Relaxed structures: SrCu2S2

Films of SrCu2S2 were cut with (100) or (101) faces. Each has the bulk's composition, and bare surfaces. Indices refer to the conventional cell of the ordered crystal (I4/mmm). The in-plane lattice was held at the bulk's, and all atoms relaxed.

SrCu2S2 (I4/mmm), relaxed in PBEsol (Quantum ESPRESSO):
{"group": "I4/mmm", "cell": {"a": 3.734, "c": 12.279}, "sites": [["Cu", "4d", 0, 0.5, 0.25], ["S", "4e", 0, 0, 0.3685], ["Sr", "2a", 0, 0, 0]]}

SrCu2S2 (I4/mmm), relaxed in BLYP (our DFT code):
{"group": "I4/mmm", "cell": {"a": 3.878, "c": 12.873}, "sites": [["Cu", "4d", 0, 0.5, 0.25], ["S", "4e", 0, 0, 0.3684], ["Sr", "2a", 0, 0, 0]]}

SrCu2S2 (I4/mmm), relaxed in r2SCAN+D3(BJ)-ATM (our DFT code):
{"group": "I4/mmm", "cell": {"a": 3.75, "c": 12.456}, "sites": [["Cu", "4d", 0, 0.5, 0.25], ["S", "4e", 0, 0, 0.3677], ["Sr", "2a", 0, 0, 0]]}

SrCu2S2 (I4/mmm), relaxed in LDA (SIESTA):
{"group": "I4/mmm", "cell": {"a": 3.708, "c": 12.176}, "sites": [["Cu", "4d", 0, 0.5, 0.25], ["S", "4e", 0, 0, 0.3692], ["Sr", "2a", 0, 0, 0]]}

The (100) surface of SrCu2S2 (I4/mmm), 11.2 Å film, relaxed in PBEsol (Quantum ESPRESSO):
30
Lattice="3.7305 0 0 0 12.2707 0 0 0 22.3399" pbc="T T F"
S 1.865 1.959 6.236
S 1.865 10.311 6.236
Cu 0 3.033 6.769
Cu 0 9.238 6.769
Sr 1.865 6.135 6.919
Sr 0 0 7.598
Cu 1.865 2.851 8.397
S 0 4.567 8.429
S 0 7.704 8.429
Cu 1.865 9.419 8.397
S 1.865 1.616 10.237
Cu 0 3.052 10.23
Cu 0 9.218 10.23
S 1.865 10.655 10.237
Sr 1.865 6.135 10.499
Sr 0 0 11.84
Cu 1.865 3.083 12.11
S 0 4.52 12.103
S 0 7.751 12.103
Cu 1.865 9.188 12.11
S 1.865 1.568 13.911
Cu 0 3.284 13.943
Cu 0 8.987 13.943
S 1.865 10.702 13.911
Sr 1.865 6.135 14.742
Sr 0 0 15.421
Cu 1.865 3.102 15.571
Cu 1.865 9.169 15.571
S 0 4.176 16.104
S 0 8.095 16.104

The (100) surface of SrCu2S2 (I4/mmm), 11.2 Å film, relaxed in r2SCAN+D3(BJ)-ATM (our DFT code):
30
Lattice="3.7505 0 0 0 12.4583 0 0 0 22.3399" pbc="T T F"
S 1.875 1.993 6.219
S 1.875 10.465 6.219
Cu 0 3.076 6.765
Cu 0 9.382 6.765
Sr 1.875 6.229 6.917
Sr 0 0 7.544
Cu 1.875 2.863 8.382
S 0 4.628 8.414
S 0 7.83 8.414
Cu 1.875 9.596 8.382
S 1.875 1.652 10.236
Cu 0 3.1 10.224
Cu 0 9.359 10.224
S 1.875 10.806 10.236
Sr 1.875 6.229 10.515
Sr 0 0 11.825
Cu 1.875 3.129 12.116
S 0 4.577 12.104
S 0 7.881 12.104
Cu 1.875 9.329 12.116
S 1.875 1.601 13.926
S 1.875 10.857 13.926
Cu 0 3.367 13.958
Cu 0 9.092 13.958
Sr 1.875 6.229 14.796
Sr 0 0 15.423
Cu 1.875 3.153 15.575
Cu 1.875 9.305 15.575
S 0 4.236 16.121
S 0 8.222 16.121

The (100) surface of SrCu2S2 (I4/mmm), 11.2 Å film, relaxed in LDA (SIESTA):
30
Lattice="3.7087 0 0 0 12.1733 0 0 0 22.3399" pbc="T T F"
S 1.854 1.9 6.314
S 1.854 10.273 6.314
Cu 0 3.004 6.813
Cu 0 9.169 6.813
Sr 1.854 6.087 6.92
Sr 0 0 7.787
Cu 1.854 2.934 8.439
Cu 1.854 9.239 8.439
S 0 4.55 8.466
S 0 7.624 8.466
S 1.854 1.582 10.222
S 1.854 10.591 10.222
Cu 0 3.025 10.261
Cu 0 9.148 10.261
Sr 1.854 6.087 10.475
Sr 0 0 11.865
Cu 1.854 3.061 12.079
S 0 4.504 12.118
S 0 7.669 12.118
Cu 1.854 9.112 12.079
S 1.854 1.537 13.874
Cu 0 3.153 13.901
Cu 0 9.021 13.901
S 1.854 10.636 13.874
Sr 1.854 6.087 14.552
Sr 0 0 15.42
Cu 1.854 3.083 15.527
Cu 1.854 9.091 15.527
S 0 4.186 16.026
S 0 7.987 16.026

The (101) surface of SrCu2S2 (I4/mmm), 10.7 Å film, relaxed in PBEsol (Quantum ESPRESSO):
15
Lattice="3.7305 0 0 -1.8653 6.4126 0 0 0 22.779" pbc="T T F"
S 1.865 0.777 6.513
Cu 0 1.842 7.139
Sr 1.865 5.361 7.846
Cu 1.865 1.714 8.753
S 0 3.241 8.969
S 0 6.28 10.162
Cu 0 1.335 10.463
Sr 1.865 4.241 11.39
Cu 1.865 0.734 12.316
S 0 2.202 12.617
S 0 5.241 13.81
Cu 0 0.355 14.026
Sr 1.865 3.12 14.933
Cu 1.865 0.226 15.64
S 0 1.292 16.266

The (101) surface of SrCu2S2 (I4/mmm), 10.7 Å film, relaxed in r2SCAN+D3(BJ)-ATM (our DFT code):
15
Lattice="3.7505 0 0 -1.8752 6.5053 0 0 0 22.779" pbc="T T F"
S 1.875 0.741 6.502
Cu 0 1.824 7.124
Sr 1.875 5.398 7.821
Cu 1.875 1.714 8.74
S 0 3.258 8.942
S 0 6.365 10.168
Cu 0 1.346 10.454
Sr 1.875 4.302 11.39
Cu 1.875 0.752 12.325
S 0 2.239 12.611
S 0 5.345 13.837
Cu 0 0.384 14.039
Sr 1.875 3.206 14.958
Cu 1.875 0.275 15.655
S 0 1.357 16.277

The (101) surface of SrCu2S2 (I4/mmm), 10.7 Å film, relaxed in LDA (SIESTA):
15
Lattice="3.7087 0 0 -1.8543 6.3629 0 0 0 22.779" pbc="T T F"
S 1.854 0.795 6.542
Cu 0 1.886 7.18
Sr 1.854 5.337 7.874
Cu 1.854 1.731 8.778
S 0 3.247 9.023
S 0 6.232 10.162
Cu 0 1.321 10.467
Sr 1.854 4.208 11.39
Cu 1.854 0.731 12.312
S 0 2.184 12.617
S 0 5.168 13.756
Cu 0 0.322 14.001
Sr 1.854 3.078 14.905
Cu 1.854 0.166 15.599
S 0 1.258 16.237
